Relaxed structures: TiRhCuGa

Biaxial strain was applied to TiRhCuGa in the (111) plane. Positive strain is tensile. The atoms and the rest of the lattice relaxed, so that the only stress is the imposed one.

TiRhCuGa (F-43m), relaxed in LDA (GPAW):
{"group": "F-43m", "cell": {"a": 5.97}, "sites": [["Cu", "4c", 0.25, 0.25, 0.25], ["Ga", "4b", 0, 0, 0.5], ["Rh", "4d", 0.25, 0.25, 0.75], ["Ti", "4a", 0, 0, 0]]}

TiRhCuGa (F-43m), relaxed in rMS-RPBEl (VASP):
{"group": "F-43m", "cell": {"a": 6.062}, "sites": [["Cu", "4c", 0.25, 0.25, 0.25], ["Ga", "4b", 0, 0, 0.5], ["Rh", "4d", 0.25, 0.25, 0.75], ["Ti", "4a", 0, 0, 0]]}

TiRhCuGa (F-43m), relaxed in r2SCAN+rVV10 (our DFT code):
{"group": "F-43m", "cell": {"a": 6.024}, "sites": [["Cu", "4d", 0.25, 0.25, 0.75], ["Ga", "4b", 0, 0, 0.5], ["Rh", "4c", 0.25, 0.25, 0.25], ["Ti", "4a", 0, 0, 0]]}

TiRhCuGa (F-43m), -2.4% biaxial strain in the (111) plane, relaxed in r2SCAN (our DFT code):
{"group": "R3m", "cell": {"a": 4.171, "c": 10.73}, "sites": [["Cu", "3a", 0, 0, 0.7548], ["Ga", "3a", 0, 0, 0.4972], ["Rh", "3a", 0, 0, 0.2486], ["Ti", "3a", 0, 0, 0.9994]]}

TiRhCuGa (F-43m), -2.4% biaxial strain in the (111) plane, relaxed in PBEsol (our DFT code):
{"group": "R3m", "cell": {"a": 4.151, "c": 10.684}, "sites": [["Cu", "3a", 0, 0, 0.2451], ["Ga", "3a", 0, 0, 0.5028], ["Rh", "3a", 0, 0, 0.7514], ["Ti", "3a", 0, 0, 0.0007]]}

TiRhCuGa (F-43m), -2.4% biaxial strain in the (111) plane, relaxed in rMS-RPBEl (VASP):
{"group": "R3m", "cell": {"a": 4.184, "c": 10.753}, "sites": [["Cu", "3a", 0, 0, 0.2445], ["Ga", "3a", 0, 0, 0.5028], ["Rh", "3a", 0, 0, 0.7521], ["Ti", "3a", 0, 0, 0.0005]]}

TiRhCuGa (F-43m), -2.4% biaxial strain in the (111) plane, relaxed in r2SCAN+rVV10 (our DFT code):
{"group": "R3m", "cell": {"a": 4.157, "c": 10.692}, "sites": [["Cu", "3a", 0, 0, 0.2454], ["Ga", "3a", 0, 0, 0.5027], ["Rh", "3a", 0, 0, 0.7513], ["Ti", "3a", 0, 0, 0.0006]]}

TiRhCuGa (F-43m), -2.4% biaxial strain in the (111) plane, relaxed in HSE06 (our DFT code):
{"group": "R3m", "cell": {"a": 4.175, "c": 10.724}, "sites": [["Cu", "3a", 0, 0, 0.7545], ["Ga", "3a", 0, 0, 0.498], ["Rh", "3a", 0, 0, 0.2483], ["Ti", "3a", 0, 0, 0.9992]]}

TiRhCuGa (F-43m), -1.2% biaxial strain in the (111) plane, relaxed in r2SCAN (our DFT code):
{"group": "R3m", "cell": {"a": 4.222, "c": 10.584}, "sites": [["Cu", "3a", 0, 0, 0.2481], ["Ga", "3a", 0, 0, 0.5011], ["Rh", "3a", 0, 0, 0.7504], ["Ti", "3a", 0, 0, 0.0004]]}

TiRhCuGa (F-43m), -1.2% biaxial strain in the (111) plane, relaxed in PBEsol (our DFT code):
{"group": "R3m", "cell": {"a": 4.202, "c": 10.538}, "sites": [["Cu", "3a", 0, 0, 0.7519], ["Ga", "3a", 0, 0, 0.4988], ["Rh", "3a", 0, 0, 0.2496], ["Ti", "3a", 0, 0, 0.9996]]}

TiRhCuGa (F-43m), -1.2% biaxial strain in the (111) plane, relaxed in rMS-RPBEl (VASP):
{"group": "R3m", "cell": {"a": 4.235, "c": 10.611}, "sites": [["Cu", "3a", 0, 0, 0.752], ["Ga", "3a", 0, 0, 0.4981], ["Rh", "3a", 0, 0, 0.2499], ["Ti", "3a", 0, 0, 0.0001]]}

TiRhCuGa (F-43m), -1.2% biaxial strain in the (111) plane, relaxed in r2SCAN+rVV10 (our DFT code):
{"group": "R3m", "cell": {"a": 4.208, "c": 10.552}, "sites": [["Cu", "3a", 0, 0, 0.248], ["Ga", "3a", 0, 0, 0.5012], ["Rh", "3a", 0, 0, 0.7506], ["Ti", "3a", 0, 0, 0.0003]]}

TiRhCuGa (F-43m), -1.2% biaxial strain in the (111) plane, relaxed in HSE06 (our DFT code):
{"group": "R3m", "cell": {"a": 4.226, "c": 10.597}, "sites": [["Cu", "3a", 0, 0, 0.2474], ["Ga", "3a", 0, 0, 0.5008], ["Rh", "3a", 0, 0, 0.7515], ["Ti", "3a", 0, 0, 0.0003]]}

TiRhCuGa (F-43m), +1.2% biaxial strain in the (111) plane, relaxed in r2SCAN (our DFT code):
{"group": "R3m", "cell": {"a": 4.324, "c": 10.367}, "sites": [["Cu", "3a", 0, 0, 0.2514], ["Ga", "3a", 0, 0, 0.4992], ["Rh", "3a", 0, 0, 0.7498], ["Ti", "3a", 0, 0, 0.9996]]}

TiRhCuGa (F-43m), +1.2% biaxial strain in the (111) plane, relaxed in PBEsol (our DFT code):
{"group": "R3m", "cell": {"a": 4.304, "c": 10.317}, "sites": [["Cu", "3a", 0, 0, 0.7485], ["Ga", "3a", 0, 0, 0.5008], ["Rh", "3a", 0, 0, 0.2502], ["Ti", "3a", 0, 0, 0.0004]]}

TiRhCuGa (F-43m), +1.2% biaxial strain in the (111) plane, relaxed in rMS-RPBEl (VASP):
{"group": "R3m", "cell": {"a": 4.338, "c": 10.406}, "sites": [["Cu", "3a", 0, 0, 0.7481], ["Ga", "3a", 0, 0, 0.501], ["Rh", "3a", 0, 0, 0.2505], ["Ti", "3a", 0, 0, 0.0003]]}

TiRhCuGa (F-43m), +1.2% biaxial strain in the (111) plane, relaxed in r2SCAN+rVV10 (our DFT code):
{"group": "R3m", "cell": {"a": 4.311, "c": 10.333}, "sites": [["Cu", "3a", 0, 0, 0.2515], ["Ga", "3a", 0, 0, 0.4992], ["Rh", "3a", 0, 0, 0.7497], ["Ti", "3a", 0, 0, 0.9996]]}

TiRhCuGa (F-43m), +1.2% biaxial strain in the (111) plane, relaxed in HSE06 (our DFT code):
{"group": "R3m", "cell": {"a": 4.329, "c": 10.375}, "sites": [["Cu", "3a", 0, 0, 0.7484], ["Ga", "3a", 0, 0, 0.5007], ["Rh", "3a", 0, 0, 0.2503], ["Ti", "3a", 0, 0, 0.0006]]}

TiRhCuGa (F-43m), +2.4% biaxial strain in the (111) plane, relaxed in r2SCAN (our DFT code):
{"group": "R3m", "cell": {"a": 4.376, "c": 10.278}, "sites": [["Cu", "3a", 0, 0, 0.2526], ["Ga", "3a", 0, 0, 0.4986], ["Rh", "3a", 0, 0, 0.7497], ["Ti", "3a", 0, 0, 0.9991]]}

TiRhCuGa (F-43m), +2.4% biaxial strain in the (111) plane, relaxed in PBEsol (our DFT code):
{"group": "R3m", "cell": {"a": 4.356, "c": 10.228}, "sites": [["Cu", "3a", 0, 0, 0.2526], ["Ga", "3a", 0, 0, 0.4986], ["Rh", "3a", 0, 0, 0.7497], ["Ti", "3a", 0, 0, 0.9991]]}

TiRhCuGa (F-43m), +2.4% biaxial strain in the (111) plane, relaxed in LDA (GPAW):
{"group": "R3m", "cell": {"a": 4.323, "c": 10.143}, "sites": [["Cu", "3a", 0, 0, 0.7473], ["Ga", "3a", 0, 0, 0.5014], ["Rh", "3a", 0, 0, 0.2504], ["Ti", "3a", 0, 0, 0.0009]]}

TiRhCuGa (F-43m), +2.4% biaxial strain in the (111) plane, relaxed in rMS-RPBEl (VASP):
{"group": "R3m", "cell": {"a": 4.389, "c": 10.328}, "sites": [["Cu", "3a", 0, 0, 0.2523], ["Ga", "3a", 0, 0, 0.499], ["Rh", "3a", 0, 0, 0.7495], ["Ti", "3a", 0, 0, 0.9992]]}

TiRhCuGa (F-43m), +2.4% biaxial strain in the (111) plane, relaxed in r2SCAN+rVV10 (our DFT code):
{"group": "R3m", "cell": {"a": 4.362, "c": 10.244}, "sites": [["Cu", "3a", 0, 0, 0.2526], ["Ga", "3a", 0, 0, 0.4986], ["Rh", "3a", 0, 0, 0.7496], ["Ti", "3a", 0, 0, 0.9992]]}

TiRhCuGa (F-43m), +2.4% biaxial strain in the (111) plane, relaxed in HSE06 (our DFT code):
{"group": "R3m", "cell": {"a": 4.38, "c": 10.288}, "sites": [["Cu", "3a", 0, 0, 0.7475], ["Ga", "3a", 0, 0, 0.5012], ["Rh", "3a", 0, 0, 0.2501], ["Ti", "3a", 0, 0, 0.0012]]}

TiRhCuGa (F-43m), +2.4% biaxial strain in the (111) plane, other dimensions held, relaxed in r2SCAN (our DFT code):
{"group": "R3m", "cell": {"a": 4.376, "c": 10.467}, "sites": [["Cu", "3a", 0, 0, 0.2517], ["Ga", "3a", 0, 0, 0.4991], ["Rh", "3a", 0, 0, 0.7497], ["Ti", "3a", 0, 0, 0.9994]]}

TiRhCuGa (F-43m), +2.4% biaxial strain in the (111) plane, other dimensions held, relaxed in PBEsol (our DFT code):
{"group": "R3m", "cell": {"a": 4.356, "c": 10.419}, "sites": [["Cu", "3a", 0, 0, 0.2518], ["Ga", "3a", 0, 0, 0.4991], ["Rh", "3a", 0, 0, 0.7497], ["Ti", "3a", 0, 0, 0.9994]]}

TiRhCuGa (F-43m), +2.4% biaxial strain in the (111) plane, other dimensions held, relaxed in rMS-RPBEl (VASP):
{"group": "R3m", "cell": {"a": 4.389, "c": 10.5}, "sites": [["Cu", "3a", 0, 0, 0.2523], ["Ga", "3a", 0, 0, 0.499], ["Rh", "3a", 0, 0, 0.7492], ["Ti", "3a", 0, 0, 0.9995]]}

TiRhCuGa (F-43m), +2.4% biaxial strain in the (111) plane, other dimensions held, relaxed in r2SCAN+rVV10 (our DFT code):
{"group": "R3m", "cell": {"a": 4.362, "c": 10.434}, "sites": [["Cu", "3a", 0, 0, 0.2518], ["Ga", "3a", 0, 0, 0.4991], ["Rh", "3a", 0, 0, 0.7496], ["Ti", "3a", 0, 0, 0.9995]]}

TiRhCuGa (F-43m), +2.4% biaxial strain in the (111) plane, other dimensions held, relaxed in HSE06 (our DFT code):
{"group": "R3m", "cell": {"a": 4.38, "c": 10.478}, "sites": [["Cu", "3a", 0, 0, 0.7481], ["Ga", "3a", 0, 0, 0.5007], ["Rh", "3a", 0, 0, 0.2504], ["Ti", "3a", 0, 0, 0.0007]]}
